Relaxed structures: Ag2PdSn

Films of Ag2PdSn with (100) faces were cut to different thicknesses. Each has the bulk's composition, and bare surfaces. Indices refer to the conventional cell of the ordered crystal (Pmn21). The in-plane lattice was held at the bulk's, and all atoms relaxed.

The (100) surface of Ag2PdSn (Pmn21), 4.7 Å film, relaxed in PBEsol (VASP):
8
Lattice="4.9262 0 0 0 5.9543 0 0 0 15.3389" pbc="T T F"
Ag 3.452 0.051 6.367
Sn 3.449 2.909 6.417
Ag 1.001 4.474 6.48
Pd 1.009 1.498 6.742
Pd 3.917 4.475 8.597
Ag 3.925 1.497 8.859
Sn 1.477 5.886 8.922
Ag 1.474 3.028 8.972

The (100) surface of Ag2PdSn (Pmn21), 7.0 Å film, relaxed in PBEsol (VASP):
12
Lattice="4.9262 0 0 0 5.9543 0 0 0 17.6779" pbc="T T F"
Sn 3.374 2.936 6.427
Ag 0.877 4.473 6.427
Ag 3.381 5.951 6.457
Pd 0.926 1.478 6.658
Ag 4.012 1.545 8.839
Ag 1.567 3.05 8.839
Pd 4.015 4.465 8.839
Sn 1.521 5.923 8.839
Pd 0.926 1.478 11.02
Ag 3.381 5.951 11.221
Sn 3.374 2.936 11.251
Ag 0.877 4.473 11.25

The (100) surface of Ag2PdSn (Pmn21), 9.4 Å film, relaxed in PBEsol (VASP):
16
Lattice="4.9262 0 0 0 5.9543 0 0 0 20.0168" pbc="T T F"
Sn 3.438 2.912 6.377
Ag 0.955 4.445 6.457
Ag 3.447 5.938 6.451
Pd 1.011 1.5 6.666
Sn 1.548 0 8.843
Ag 4.066 1.536 8.81
Pd 4.046 4.459 8.793
Ag 1.581 3.028 8.901
Ag 3.346 0.051 11.116
Pd 0.88 1.482 11.223
Sn 3.379 2.977 11.173
Ag 0.86 4.513 11.207
Pd 3.916 4.477 13.351
Ag 3.971 1.468 13.559
Ag 1.479 2.96 13.566
Sn 1.489 5.889 13.64
